Relaxed structures from a DFT study of interstitial C in Dy2O3 (Ia-3)

They can include metastable forms and reference structures, such as a clean host or a free molecule. Learned potentials proposed many of the starting structures, and made any amorphous part.

A periodic cell (CDy32O48, charge -1, net moment 1 μB), relaxed in HSE06:
81
Lattice="0 0 -10.5989 0 10.5989 0 10.5989 0 0" pbc="T T T"
Dy 2.642 2.957 -10.58
Dy 5.33 5.26 -10.572
Dy 7.927 7.596 -10.594
O 3.795 1.329 -9.555
O 1.495 6.668 -9.572
O 9.082 9.226 -9.568
O 6.826 3.896 -9.53
O 1.022 3.818 -9.256
O 4.203 9.055 -9.284
O 9.509 1.518 -9.238
O 6.346 6.772 -9.222
O 6.65 1.018 -9.143
O 3.928 4.223 -9.076
O 9.244 6.322 -9.137
O 1.352 9.53 -9.138
Dy 5.298 2.618 -8.294
Dy 10.59 7.935 -8.313
Dy 2.287 5.295 -7.963
Dy 7.626 5.29 -7.956
Dy 2.962 10.556 -7.983
Dy 8.263 10.593 -7.977
Dy 10.575 2.671 -7.636
Dy 5.253 7.926 -7.647
O 1.351 1.047 -6.854
O 9.209 4.247 -6.795
O 3.904 6.331 -6.8
O 6.618 9.551 -6.849
O 4.232 1.471 -6.694
O 6.336 3.788 -6.687
O 1.041 6.798 -6.681
O 9.528 9.092 -6.71
O 9.076 1.369 -6.382
O 1.471 3.921 -6.383
O 6.763 6.668 -6.388
O 3.76 9.196 -6.362
Dy 10.584 0.001 -5.351
Dy 2.629 2.317 -5.33
Dy 7.937 2.975 -5.314
Dy 5.288 5.284 -5.32
Dy 10.582 5.321 -5.283
Dy 2.624 7.587 -5.28
Dy 7.899 8.302 -5.343
Dy 5.255 10.571 -5.319
O 6.765 1.349 -4.291
O 3.852 3.863 -4.296
O 8.96 6.682 -4.287
O 1.454 9.237 -4.289
O 1.028 1.497 -3.967
O 9.516 3.78 -3.952
O 4.269 6.765 -3.927
O 6.308 9.094 -3.948
O 9.15 9.641 -3.897
O 3.904 1.021 -3.831
O 6.652 4.232 -3.813
C 1.263 6.258 -3.627
Dy 5.299 2.605 -3.021
Dy 10.455 8.028 -2.986
Dy 7.577 0 -2.671
Dy 8.266 5.291 -2.674
Dy 2.266 10.589 -2.679
Dy 3.123 5.205 -2.586
O 1.605 6.772 -2.397
Dy 0.007 2.654 -2.338
Dy 5.297 7.913 -2.308
O 3.901 9.532 -1.55
O 9.212 1.046 -1.525
O 1.432 4.143 -1.482
O 6.666 6.304 -1.495
O 6.332 1.467 -1.388
O 9.458 6.817 -1.386
O 0.951 9.226 -1.385
O 4.313 3.711 -1.327
O 1.494 1.367 -1.052
O 9.123 3.93 -1.068
O 6.785 9.209 -1.064
O 3.934 6.649 -0.952
Dy 0.063 5.348 -0.122
Dy 2.584 8.238 -0.132
Dy 10.584 0.029 0
Dy 7.942 2.31 -0.034
Dy 5.266 10.564 -0.024

A periodic cell (CDy32O48, charge -2), relaxed in HSE06:
81
Lattice="0 0 -10.5989 0 10.5989 0 10.5989 0 0" pbc="T T T"
Dy 0.006 0.004 -10.553
Dy 0.054 5.336 -10.553
Dy 7.972 2.331 -10.535
Dy 2.664 2.978 -10.535
Dy 5.31 5.298 -10.516
Dy 7.991 7.584 -10.518
O 3.816 1.383 -9.488
O 6.819 3.935 -9.479
O 1.549 6.708 -9.514
O 9.141 9.218 -9.474
O 9.576 1.493 -9.174
O 1.058 3.83 -9.174
O 4.265 9.097 -9.194
O 6.693 1.063 -9.077
O 6.366 6.795 -9.149
O 1.405 9.571 -9.086
O 3.945 4.248 -9.006
O 9.287 6.338 -9.006
Dy 5.319 2.599 -8.224
Dy 0.064 7.978 -8.228
Dy 3.025 0.001 -7.913
Dy 7.629 5.296 -7.882
Dy 2.339 5.359 -7.885
Dy 8.246 10.595 -7.912
Dy 10.589 2.679 -7.575
Dy 5.306 7.97 -7.554
O 1.362 1.077 -6.806
O 9.235 4.271 -6.712
O 3.946 6.367 -6.717
O 9.561 9.131 -6.654
O 6.642 9.559 -6.713
O 4.27 1.453 -6.607
O 6.38 3.773 -6.625
O 1.091 6.846 -6.576
O 9.055 1.398 -6.342
O 1.487 3.984 -6.329
O 6.816 6.662 -6.298
O 3.782 9.21 -6.314
Dy 10.558 0.045 -5.293
Dy 2.651 2.355 -5.315
Dy 5.309 5.265 -5.26
Dy 7.979 8.298 -5.288
Dy 7.926 2.962 -5.226
Dy 0.028 5.334 -5.243
Dy 2.732 7.674 -5.092
Dy 5.138 10.46 -5.006
O 1.333 9.238 -4.328
O 6.735 1.338 -4.194
O 3.789 3.949 -4.227
O 9.109 6.679 -4.203
O 0.982 1.589 -3.952
O 9.55 3.82 -3.883
O 4.351 6.654 -3.867
O 6.505 9.034 -3.877
O 3.82 1.235 -3.83
O 9.229 9.607 -3.771
O 6.676 4.234 -3.735
O 1.389 6.363 -3.705
O 3.8 9.226 -3.149
Dy 10.58 7.989 -2.964
Dy 5.271 2.614 -2.916
Dy 2.208 0.065 -2.691
Dy 7.602 0.001 -2.576
Dy 3.032 5.3 -2.588
Dy 8.307 5.292 -2.591
Dy 0.001 2.678 -2.254
Dy 5.417 7.911 -2.285
C 4.157 9.761 -1.784
O 9.252 1.06 -1.456
O 1.39 4.27 -1.44
O 6.743 6.255 -1.362
O 1.035 9.128 -1.36
O 6.443 1.591 -1.309
O 4.26 3.801 -1.295
O 9.585 6.803 -1.319
O 1.449 1.426 -0.972
O 9.142 3.954 -0.976
O 3.834 6.657 -0.98
O 6.966 9.212 -0.94
Dy 5.279 10.575 -0.08
Dy 2.718 8.348 -0.035

A periodic cell (CDy32O48, charge +3, net moment 1 μB), relaxed in HSE06:
81
Lattice="0 0 -10.5989 0 10.5989 0 10.5989 0 0" pbc="T T T"
O 3.82 1.37 -9.576
O 6.755 3.925 -9.57
O 1.464 6.726 -9.543
O 9.106 9.188 -9.499
O 9.469 1.596 -9.323
O 1.025 3.825 -9.25
O 6.317 6.791 -9.227
O 4.205 9.085 -9.227
O 6.645 1.039 -9.1
O 3.9 4.259 -9.107
O 9.174 6.255 -9.135
O 1.199 9.772 -8.727
Dy 5.288 2.682 -8.313
Dy 10.545 7.717 -8.349
Dy 3.223 0.003 -7.95
Dy 8.277 0.085 -8.014
Dy 7.551 5.272 -7.955
Dy 2.301 5.27 -7.943
Dy 10.493 2.733 -7.678
C 0.48 10.399 -7.743
Dy 5.319 7.918 -7.596
O 1.196 0.732 -7.04
O 10.344 9.558 -6.969
O 9.2 4.276 -6.807
O 3.886 6.367 -6.801
O 6.84 9.499 -6.761
O 4.225 1.502 -6.666
O 6.298 3.796 -6.674
O 0.974 6.755 -6.667
O 1.471 3.81 -6.393
O 9.102 1.389 -6.342
O 6.766 6.647 -6.33
O 3.884 9.233 -6.327
Dy 5.338 0.022 -5.28
Dy 7.909 3.009 -5.302
Dy 0.001 5.252 -5.269
Dy 5.255 5.301 -5.304
Dy 2.612 7.651 -5.305
Dy 2.721 2.364 -5.246
Dy 7.801 8.207 -5.175
Dy 10.491 0.152 -5.017
O 3.775 3.923 -4.255
O 9.113 6.659 -4.268
O 6.816 1.367 -4.245
O 1.45 9.291 -4.209
O 1.105 1.576 -3.931
O 9.529 3.773 -3.932
O 4.215 6.81 -3.942
O 6.302 9.074 -3.917
O 9.165 9.502 -3.859
O 3.955 1.037 -3.799
O 6.639 4.269 -3.811
O 1.36 6.363 -3.81
Dy 5.303 2.664 -2.976
Dy -0.001 7.929 -2.972
Dy 2.97 5.303 -2.661
Dy 8.262 5.3 -2.663
Dy 2.34 0.01 -2.611
Dy 7.566 10.594 -2.634
Dy 10.592 2.687 -2.299
Dy 5.273 7.921 -2.309
O 9.218 1.024 -1.565
O 1.363 4.259 -1.512
O 6.643 6.338 -1.507
O 3.922 9.532 -1.491
O 6.317 1.475 -1.387
O 4.237 3.806 -1.38
O 9.531 6.803 -1.376
O 1.034 9.099 -1.278
O 9.084 3.933 -1.074
O 1.46 1.357 -1.024
O 3.763 6.67 -1.048
O 6.787 9.217 -1.049
Dy 10.49 0.042 -0.07
Dy 7.885 2.361 -0.054
Dy 10.577 5.276 -0.056
Dy 2.695 8.232 -0.055
Dy 2.639 2.989 -0.01
Dy 5.277 5.294 -0.007
Dy 7.914 7.596 -0.01
Dy 5.308 10.591 -0.029

A periodic cell (CDy32O48, charge +3, net moment 1 μB), relaxed in HSE06:
81
Lattice="0 0 -10.5989 0 10.5989 0 10.5989 0 0" pbc="T T T"
O 3.877 1.405 -9.615
O 6.793 3.929 -9.561
O 1.427 6.75 -9.511
O 9.14 9.169 -9.489
O 9.536 1.459 -9.259
O 1.012 3.832 -9.26
O 4.223 9.097 -9.252
O 9.156 6.197 -9.199
O 6.299 6.801 -9.225
O 6.66 1.028 -9.097
O 3.902 4.265 -9.106
O 1.263 9.879 -8.76
Dy 5.322 2.72 -8.318
Dy 10.413 7.67 -8.265
Dy 8.213 0.007 -7.986
Dy 3.356 0.057 -7.988
Dy 2.289 5.282 -7.945
Dy 7.551 5.334 -7.926
Dy 10.456 2.786 -7.691
C 0.784 10.331 -7.653
Dy 5.282 7.911 -7.591
O 1.27 0.807 -7.128
O 10.501 9.665 -7.024
O 9.175 4.282 -6.802
O 3.866 6.357 -6.79
O 6.703 9.534 -6.757
O 4.248 1.542 -6.659
O 6.305 3.813 -6.672
O 1.018 6.758 -6.657
O 9.104 1.358 -6.364
O 1.44 3.805 -6.396
O 6.675 6.646 -6.303
O 3.823 9.252 -6.339
Dy 7.895 3.001 -5.301
Dy 5.229 5.287 -5.296
Dy 10.563 5.293 -5.28
Dy 2.606 7.649 -5.299
Dy 2.717 2.38 -5.241
Dy 7.808 8.135 -5.223
Dy 5.321 10.597 -5.25
Dy 10.438 0.155 -4.979
O 6.802 1.367 -4.249
O 3.757 3.92 -4.234
O 9.078 6.64 -4.22
O 1.418 9.304 -4.239
O 1.087 1.565 -3.946
O 9.524 3.766 -3.941
O 4.203 6.806 -3.931
O 6.287 9.096 -3.907
O 3.933 1.056 -3.781
O 6.63 4.256 -3.811
O 1.345 6.362 -3.805
O 9.149 9.495 -3.84
Dy 5.301 2.664 -2.959
Dy 10.58 7.919 -2.978
Dy 2.962 5.307 -2.654
Dy 7.555 10.586 -2.655
Dy 2.338 -0.001 -2.621
Dy 8.249 5.274 -2.645
Dy 10.597 2.696 -2.309
Dy 5.282 7.915 -2.321
O 9.22 1.026 -1.575
O 1.372 4.247 -1.519
O 6.641 6.332 -1.499
O 3.925 9.526 -1.501
O 6.356 1.499 -1.375
O 4.233 3.809 -1.374
O 9.521 6.804 -1.383
O 1.05 9.073 -1.295
O 9.104 3.912 -1.059
O 6.802 9.219 -1.05
O 1.46 1.342 -1.032
O 3.765 6.661 -1.037
Dy 5.325 -0.001 -0.07
Dy 10.47 0.006 -0.133
Dy 10.597 5.304 -0.075
Dy 2.695 8.209 -0.051
Dy 7.931 2.337 -0.017
Dy 2.634 2.989 -0.012
Dy 5.288 5.285 -0.005
Dy 7.908 7.584 -0.013

A periodic cell (CDy32O48, charge +4), relaxed in DD-RSH-CAM:
81
Lattice="0 0 -10.5989 0 10.5989 0 10.5989 0 0" pbc="T T T"
O 3.837 1.388 -9.59
O 6.771 3.911 -9.571
O 1.452 6.747 -9.541
O 9.124 9.176 -9.455
O 9.544 1.479 -9.267
O 1.012 3.845 -9.256
O 9.162 6.232 -9.156
O 6.31 6.79 -9.235
O 4.207 9.102 -9.241
O 6.64 1.045 -9.105
O 3.896 4.269 -9.118
O 1.174 9.805 -8.658
Dy 10.508 7.663 -8.365
Dy 5.288 2.71 -8.319
Dy 3.296 0.032 -7.978
Dy 8.209 0.078 -8.014
Dy 7.532 5.279 -7.959
Dy 2.306 5.277 -7.948
Dy 10.469 2.791 -7.686
Dy 5.306 7.907 -7.603
C 0.678 10.248 -7.575
O 1.179 0.691 -7.052
O 10.369 9.612 -6.989
O 9.186 4.295 -6.806
O 3.875 6.37 -6.795
O 4.224 1.512 -6.67
O 6.297 3.802 -6.677
O 0.962 6.776 -6.667
O 6.823 9.487 -6.743
O 9.113 1.382 -6.369
O 1.461 3.798 -6.402
O 6.751 6.65 -6.338
O 3.87 9.249 -6.349
Dy 5.325 0.021 -5.265
Dy 7.902 3.016 -5.3
Dy 5.253 5.305 -5.303
Dy 10.597 5.258 -5.263
Dy 2.616 7.654 -5.304
Dy 2.736 2.386 -5.228
Dy 7.764 8.18 -5.145
Dy 10.435 0.204 -4.951
O 6.813 1.369 -4.254
O 9.107 6.652 -4.265
O 3.787 3.931 -4.249
O 1.413 9.316 -4.25
O 1.109 1.587 -3.928
O 9.533 3.769 -3.935
O 4.218 6.817 -3.944
O 6.285 9.091 -3.903
O 9.141 9.5 -3.857
O 3.957 1.053 -3.791
O 6.645 4.272 -3.822
O 1.363 6.37 -3.815
Dy 5.317 2.678 -2.966
Dy 10.59 7.926 -2.988
Dy 2.979 5.306 -2.665
Dy 8.259 5.287 -2.656
Dy 2.342 0.008 -2.624
Dy 7.552 0.003 -2.637
Dy -0.001 2.695 -2.295
Dy 5.28 7.914 -2.312
O 9.222 1.02 -1.569
O 1.37 4.26 -1.519
O 6.652 6.339 -1.507
O 3.926 9.528 -1.505
O 6.349 1.498 -1.377
O 4.23 3.803 -1.383
O 9.528 6.807 -1.385
O 1.054 9.079 -1.291
O 9.097 3.921 -1.064
O 3.779 6.66 -1.054
O 1.455 1.344 -1.025
O 6.791 9.229 -1.042
Dy 5.303 0.009 -0.063
Dy 10.475 0.01 -0.13
Dy 10.585 5.287 -0.081
Dy 2.719 8.212 -0.078
Dy 7.92 2.344 -0.034
Dy 2.633 2.995 -0.016
Dy 5.29 5.278 -0.022
Dy 7.905 7.593 -0.02

A periodic cell (CDy32O48, charge +3, net moment 1 μB), relaxed in DD-RSH-CAM:
81
Lattice="0 0 -10.5989 0 10.5989 0 10.5989 0 0" pbc="T T T"
O 3.873 1.401 -9.608
O 6.79 3.925 -9.558
O 1.427 6.75 -9.516
O 9.143 9.176 -9.487
O 9.543 1.455 -9.253
O 1.015 3.833 -9.256
O 4.215 9.098 -9.251
O 9.161 6.205 -9.195
O 6.303 6.804 -9.227
O 6.657 1.028 -9.098
O 3.903 4.261 -9.108
O 1.248 9.897 -8.751
Dy 5.321 2.716 -8.314
Dy 10.418 7.676 -8.267
Dy 8.209 0.014 -7.983
Dy 3.359 0.052 -7.985
Dy 2.295 5.286 -7.946
Dy 7.547 5.333 -7.927
Dy 10.454 2.795 -7.688
C 0.77 10.346 -7.666
Dy 5.281 7.906 -7.591
O 1.258 0.8 -7.148
O 10.499 9.699 -7.054
O 9.171 4.283 -6.799
O 3.869 6.354 -6.787
O 6.703 9.53 -6.756
O 4.235 1.538 -6.658
O 6.307 3.811 -6.67
O 1.022 6.755 -6.66
O 9.111 1.36 -6.362
O 1.44 3.806 -6.394
O 6.671 6.642 -6.304
O 3.822 9.248 -6.342
Dy 5.318 0 -5.253
Dy 7.898 3.003 -5.299
Dy 5.231 5.286 -5.295
Dy 10.558 5.295 -5.28
Dy 2.609 7.636 -5.297
Dy 2.714 2.382 -5.23
Dy 7.805 8.131 -5.222
Dy 10.443 0.147 -4.985
O 6.8 1.368 -4.249
O 3.761 3.918 -4.233
O 9.072 6.636 -4.214
O 1.417 9.292 -4.238
O 1.083 1.556 -3.946
O 9.524 3.768 -3.938
O 4.209 6.804 -3.929
O 6.289 9.101 -3.908
O 3.934 1.056 -3.782
O 6.633 4.254 -3.811
O 1.345 6.358 -3.803
O 9.148 9.497 -3.846
Dy 5.303 2.665 -2.96
Dy 10.573 7.913 -2.982
Dy 2.97 5.306 -2.656
Dy 7.551 10.586 -2.653
Dy 8.249 5.272 -2.64
Dy 2.337 10.597 -2.623
Dy -0.001 2.696 -2.306
Dy 5.29 7.918 -2.323
O 9.218 1.028 -1.571
O 1.375 4.25 -1.516
O 6.646 6.333 -1.494
O 3.927 9.523 -1.501
O 6.357 1.499 -1.373
O 4.237 3.81 -1.374
O 9.524 6.796 -1.381
O 1.05 9.072 -1.299
O 9.106 3.907 -1.057
O 1.459 1.344 -1.034
O 3.772 6.663 -1.041
O 6.802 9.222 -1.045
Dy 5.322 0.001 -0.069
Dy 10.471 0.003 -0.138
Dy 10.594 5.299 -0.07
Dy 2.697 8.207 -0.058
Dy 7.93 2.335 -0.013
Dy 2.638 2.992 -0.014
Dy 5.289 5.286 -0.004
Dy 7.915 7.586 -0.014

A periodic cell (CDy32O48, charge +2), relaxed in DD-RSH-CAM:
81
Lattice="0 0 -10.5989 0 10.5989 0 10.5989 0 0" pbc="T T T"
Dy 0.017 5.356 -10.585
Dy 7.949 7.618 -10.585
Dy 2.674 8.279 -10.579
Dy 5.308 10.589 -10.585
Dy 7.891 2.281 -10.55
Dy 10.591 10.51 -10.541
O 3.804 1.368 -9.551
O 1.48 6.706 -9.583
O 6.807 3.926 -9.539
O 9.096 9.206 -9.516
O 1.046 3.799 -9.31
O 9.572 1.496 -9.233
O 3.963 4.256 -9.154
O 6.361 6.791 -9.232
O 4.26 9.11 -9.221
O 6.664 1.036 -9.084
O 9.242 6.337 -9.089
O 1.375 9.543 -9.062
Dy 5.292 2.655 -8.31
Dy 0.005 7.936 -8.283
Dy 2.411 5.37 -8.043
Dy 2.991 0.004 -7.941
Dy 7.628 5.302 -7.949
Dy 8.275 10.589 -7.944
Dy 0.04 2.673 -7.639
Dy 5.33 7.967 -7.615
O 3.969 6.38 -6.791
O 6.683 9.56 -6.757
O 1.381 1.072 -6.722
O 4.276 1.518 -6.673
O 6.316 3.808 -6.691
O 9.245 4.228 -6.726
O 1.104 6.832 -6.686
O 9.547 9.076 -6.659
O 1.66 3.997 -6.586
O 9.112 1.357 -6.358
O 6.822 6.669 -6.356
O 3.811 9.242 -6.357
Dy 2.727 2.429 -5.412
Dy 7.832 2.923 -5.407
Dy 0.14 5.343 -5.42
Dy 10.555 10.506 -5.383
Dy 5.327 5.338 -5.298
Dy 2.695 7.643 -5.299
Dy 7.94 8.255 -5.281
Dy 5.271 10.579 -5.286
C 0.206 3.016 -4.41
O 6.753 1.352 -4.263
O 3.846 3.966 -4.266
O 9.148 6.563 -4.27
O 1.514 9.32 -4.238
O 0.677 1.889 -3.998
O 9.676 3.341 -3.885
O 4.272 6.812 -3.923
O 6.345 9.093 -3.918
O 3.806 1.109 -3.827
O 6.769 4.215 -3.834
O 1.399 6.369 -3.831
O 9.236 9.534 -3.809
Dy 5.297 2.653 -2.999
Dy 0.015 7.939 -2.994
Dy 2.999 5.311 -2.651
Dy 8.256 5.343 -2.613
Dy 2.384 10.532 -2.578
Dy 7.603 10.587 -2.647
Dy 5.314 7.943 -2.302
Dy 10.562 2.596 -1.861
O 1.374 4.262 -1.489
O 6.698 6.345 -1.524
O 3.939 9.55 -1.504
O 9.192 0.967 -1.395
O 6.329 1.489 -1.374
O 4.275 3.818 -1.394
O 9.543 6.813 -1.381
O 1.067 9.071 -1.358
O 1.525 1.318 -1.033
O 9.061 3.944 -1.029
O 3.822 6.673 -1.036
O 6.796 9.223 -1.037
Dy 2.709 3.001 -0.001
Dy 5.334 5.298 -0.017

A periodic cell (CDy32O48, charge +1, net moment 1 μB), relaxed in DD-RSH-CAM:
81
Lattice="0 0 -10.5989 0 10.5989 0 10.5989 0 0" pbc="T T T"
Dy 7.915 2.288 -10.559
Dy 2.697 3.013 -10.583
Dy 0.007 5.347 -10.57
Dy 2.663 8.294 -10.595
Dy 10.596 10.548 -10.548
O 1.476 6.717 -9.585
O 3.806 1.377 -9.543
O 6.812 3.929 -9.539
O 9.105 9.212 -9.535
O 1.042 3.807 -9.281
O 9.567 1.498 -9.219
O 6.364 6.798 -9.238
O 4.258 9.114 -9.232
O 6.657 1.042 -9.094
O 3.973 4.266 -9.148
O 9.231 6.356 -9.088
O 1.379 9.549 -9.067
Dy 5.292 2.658 -8.288
Dy 0.005 7.939 -8.272
Dy 2.405 5.378 -8.04
Dy 8.264 10.582 -7.954
Dy 2.992 0.015 -7.935
Dy 7.632 5.303 -7.941
Dy 0.038 2.668 -7.61
Dy 5.323 7.968 -7.621
O 3.967 6.386 -6.793
O 6.67 9.555 -6.759
O 1.377 1.054 -6.741
O 4.25 1.527 -6.657
O 6.339 3.809 -6.685
O 9.255 4.244 -6.747
O 1.089 6.807 -6.671
O 9.524 9.066 -6.668
O 1.693 3.998 -6.596
O 9.082 1.336 -6.388
O 6.812 6.67 -6.357
O 3.807 9.241 -6.357
Dy 2.645 2.427 -5.353
Dy 7.888 2.916 -5.381
Dy 0.171 5.252 -5.356
Dy 10.546 10.53 -5.37
Dy 5.321 5.32 -5.302
Dy 2.682 7.635 -5.298
Dy 7.942 8.246 -5.278
Dy 5.266 10.594 -5.285
C 0.319 2.979 -4.393
O 6.759 1.352 -4.259
O 3.848 3.957 -4.261
O 9.159 6.558 -4.27
O 1.502 9.299 -4.251
O 0.658 1.686 -3.965
O 9.652 3.364 -3.93
O 4.272 6.806 -3.924
O 6.344 9.101 -3.919
O 3.821 1.104 -3.815
O 6.756 4.219 -3.831
O 1.407 6.381 -3.812
O 9.226 9.514 -3.807
Dy 5.299 2.653 -3.006
Dy 0.01 7.932 -2.994
Dy 2.992 5.299 -2.652
Dy 8.278 5.317 -2.631
Dy 2.333 10.571 -2.61
Dy 7.619 10.597 -2.649
Dy 5.306 7.952 -2.309
Dy 10.597 2.646 -1.967
O 6.703 6.346 -1.537
O 3.918 9.569 -1.522
O 9.21 1 -1.408
O 6.341 1.497 -1.379
O 4.277 3.813 -1.39
O 1.393 4.294 -1.433
O 9.544 6.805 -1.382
O 1.054 9.094 -1.367
O 1.526 1.349 -1.027
O 9.075 3.944 -1.027
O 3.824 6.677 -1.039
O 6.791 9.231 -1.043
Dy 5.297 0.008 -0.001
Dy 5.34 5.298 -0.02
Dy 7.955 7.623 0

A periodic cell (CDy32O48, net moment 2 μB), relaxed in DD-RSH-CAM:
81
Lattice="0 0 -10.5989 0 10.5989 0 10.5989 0 0" pbc="T T T"
Dy 7.923 2.33 -10.596
Dy 2.614 2.988 -10.587
Dy 10.522 5.223 -10.591
Dy 7.922 7.605 -10.593
Dy 5.178 5.37 -10.544
C 1.702 6.563 -9.658
O 3.791 1.376 -9.576
O 6.753 3.959 -9.566
O 9.085 9.221 -9.546
O 9.518 1.488 -9.224
O 1.013 3.759 -9.177
O 2.869 6.842 -9.175
O 6.325 6.809 -9.217
O 4.321 9.22 -9.248
O 6.673 1.069 -9.108
O 3.901 4.173 -9.055
O 9.228 6.352 -9.087
O 1.368 9.533 -9.136
Dy 5.296 2.642 -8.284
Dy 10.571 7.966 -8.273
Dy 2.976 0.008 -7.969
Dy 8.243 10.58 -7.955
Dy 7.573 5.302 -7.947
Dy 2.348 5.108 -7.761
Dy 10.539 2.615 -7.582
Dy 5.2 7.916 -7.633
O 1.341 1.023 -6.798
O 9.179 4.238 -6.795
O 6.618 9.527 -6.823
O 4.221 1.493 -6.679
O 6.32 3.805 -6.661
O 3.911 6.27 -6.689
O 1.025 6.735 -6.701
O 9.526 9.08 -6.681
O 6.756 6.671 -6.354
O 3.748 9.211 -6.363
O 9.046 1.339 -6.337
O 1.397 3.852 -6.232
Dy 2.629 2.277 -5.28
Dy 7.906 2.977 -5.293
Dy 5.298 5.304 -5.253
Dy 10.524 5.3 -5.287
Dy 2.612 7.587 -5.299
Dy 7.906 8.281 -5.318
Dy 5.269 10.585 -5.314
Dy 10.568 10.576 -5.305
O 6.745 1.369 -4.262
O 1.46 9.214 -4.264
O 3.764 3.928 -4.244
O 9.037 6.668 -4.234
O 6.335 9.11 -3.953
O 1.005 1.479 -3.936
O 9.502 3.795 -3.92
O 4.228 6.81 -3.926
O 3.902 1.048 -3.815
O 6.647 4.228 -3.773
O 1.32 6.347 -3.811
O 9.199 9.542 -3.812
Dy 5.256 2.659 -2.973
Dy 10.562 7.941 -2.976
Dy 2.268 0.023 -2.691
Dy 7.595 0.012 -2.671
Dy 2.942 5.322 -2.639
Dy 8.241 5.292 -2.629
Dy 10.572 2.642 -2.324
Dy 5.31 7.955 -2.336
O 3.973 9.645 -1.569
O 9.203 1.051 -1.5
O 1.325 4.231 -1.497
O 6.63 6.341 -1.47
O 6.357 1.535 -1.388
O 4.206 3.842 -1.352
O 9.525 6.772 -1.352
O 1.02 9.149 -1.413
O 1.475 1.367 -1.052
O 9.076 3.912 -1.055
O 3.787 6.762 -1.138
O 6.811 9.239 -1.064
Dy 2.744 8.497 -0.12
Dy 10.563 0.005 -0.007
Dy 5.333 0.051 -0.014

A periodic cell (CDy32O48, charge -1, net moment 1 μB), relaxed in DD-RSH-CAM:
81
Lattice="0 0 -10.5989 0 10.5989 0 10.5989 0 0" pbc="T T T"
Dy 2.643 2.955 -10.58
Dy 5.33 5.261 -10.571
Dy 7.927 7.597 -10.594
O 3.797 1.33 -9.552
O 1.493 6.669 -9.57
O 9.084 9.225 -9.566
O 6.823 3.895 -9.528
O 1.025 3.819 -9.255
O 4.201 9.058 -9.283
O 9.508 1.514 -9.237
O 6.349 6.771 -9.221
O 6.652 1.02 -9.144
O 3.926 4.22 -9.078
O 9.242 6.325 -9.139
O 1.354 9.528 -9.14
Dy 5.298 2.617 -8.293
Dy 10.591 7.935 -8.314
Dy 2.288 5.296 -7.964
Dy 7.625 5.29 -7.958
Dy 2.962 10.556 -7.983
Dy 8.263 10.592 -7.977
Dy 10.574 2.67 -7.638
Dy 5.253 7.927 -7.648
O 1.352 1.049 -6.852
O 9.205 4.243 -6.797
O 3.903 6.334 -6.799
O 6.62 9.549 -6.847
O 4.229 1.47 -6.694
O 6.338 3.79 -6.688
O 1.044 6.796 -6.682
O 9.527 9.094 -6.711
O 9.078 1.37 -6.384
O 1.468 3.919 -6.388
O 6.761 6.669 -6.39
O 3.763 9.196 -6.365
Dy 10.583 0.001 -5.35
Dy 2.628 2.319 -5.33
Dy 7.937 2.974 -5.314
Dy 5.288 5.284 -5.32
Dy 10.575 5.318 -5.291
Dy 2.627 7.59 -5.281
Dy 7.899 8.301 -5.343
Dy 5.255 10.572 -5.319
O 6.763 1.35 -4.288
O 3.855 3.862 -4.291
O 8.961 6.684 -4.284
O 1.452 9.236 -4.289
O 1.031 1.495 -3.966
O 9.513 3.782 -3.951
O 4.268 6.762 -3.925
O 6.31 9.097 -3.947
O 9.149 9.638 -3.899
O 3.903 1.024 -3.833
O 6.653 4.229 -3.815
C 1.261 6.255 -3.627
Dy 5.299 2.605 -3.019
Dy 10.456 8.031 -2.981
Dy 7.579 0 -2.671
Dy 8.264 5.292 -2.674
Dy 2.267 10.588 -2.68
Dy 3.125 5.206 -2.579
O 1.604 6.771 -2.402
Dy 0.007 2.655 -2.339
Dy 5.296 7.915 -2.309
O 9.211 1.049 -1.523
O 1.433 4.14 -1.479
O 6.666 6.307 -1.493
O 3.9 9.532 -1.548
O 6.335 1.465 -1.389
O 9.454 6.815 -1.387
O 0.954 9.227 -1.385
O 4.313 3.711 -1.326
O 1.492 1.367 -1.055
O 9.123 3.929 -1.071
O 6.783 9.208 -1.066
O 3.936 6.651 -0.953
Dy 0.063 5.348 -0.124
Dy 2.583 8.237 -0.133
Dy 10.584 0.027 -0.001
Dy 7.943 2.311 -0.034
Dy 5.267 10.564 -0.024
